Relaxed structures: Ba3Au2

One point defect at a time was put into Ba3Au2: Ba vacancy (4-fold site); C interstitial. The perfect cell has 30 atoms. Its lattice was held, and the atoms relaxed.

Ba3Au2 (R-3), relaxed in PBEsol:
{"group": "R-3", "cell": {"a": 9.948, "c": 18.852}, "sites": [["Au", "18f", 0.0232, 0.6118, 0.5684], ["Ba", "3a", 0, 0, 0], ["Ba", "6c", 0, 0, 0.2004], ["Ba", "18f", 0.0101, 0.2645, 0.5926]]}

A neutral Ba vacancy (4-fold site) in Ba3Au2 (R-3), 30-atom cell, relaxed in PBEsol:
29
Lattice="-4.9738 -8.6149 0 4.9738 -8.6149 0 0 5.7433 12.5681" pbc="T T T"
Ba -1.399 -9.214 1.245
Ba -1.142 -13.777 1.398
Ba 2.583 -11.469 1.506
Au 1.024 -2.652 1.738
Au -3.14 -6.433 1.878
Au 2.178 -8.177 2.035
Ba 0.034 -5.724 2.546
Ba 0.009 -0.05 3.734
Au -1.823 -7.938 4.4
Au 2.814 -6.248 4.413
Au -1.051 -3.085 4.528
Ba 2.402 -2.966 4.76
Ba 1.172 -9.2 4.949
Ba -3.623 -5.1 4.936
Ba -0.049 -5.728 6.349
Ba -2.411 -8.515 7.687
Ba 3.565 -6.397 7.666
Ba -1.223 -2.229 7.729
Au 1.801 -3.48 7.875
Au 0.962 -8.362 8.228
Au -2.832 -5.233 8.191
Ba -0.102 -11.484 8.732
Ba 0.265 -5.294 10.233
Au -0.736 -8.547 10.635
Au -2.499 -3.473 10.615
Au 3.389 -5.515 10.834
Ba -2.54 -0.166 11.217
Ba 1.398 2.09 11.176
Ba 4.582 -2.864 12.401

A neutral C interstitial in Ba3Au2 (R-3), 30-atom cell, relaxed in PBEsol:
{"group": "R-3", "cell": {"a": 9.948, "c": 37.704}, "sites": [["Au", "18f", 0.0197, 0.6126, 0.9648], ["Au", "18f", 0.0284, 0.596, 0.4678], ["Ba", "6c", 0, 0, 0.1439], ["Ba", "6c", 0, 0, 0.2466], ["Ba", "6c", 0, 0, 0.3473], ["Ba", "18f", 0.0102, 0.2681, 0.9535], ["Ba", "18f", 0.018, 0.2415, 0.4581], ["C", "3b", 0, 0, 0.5]]}
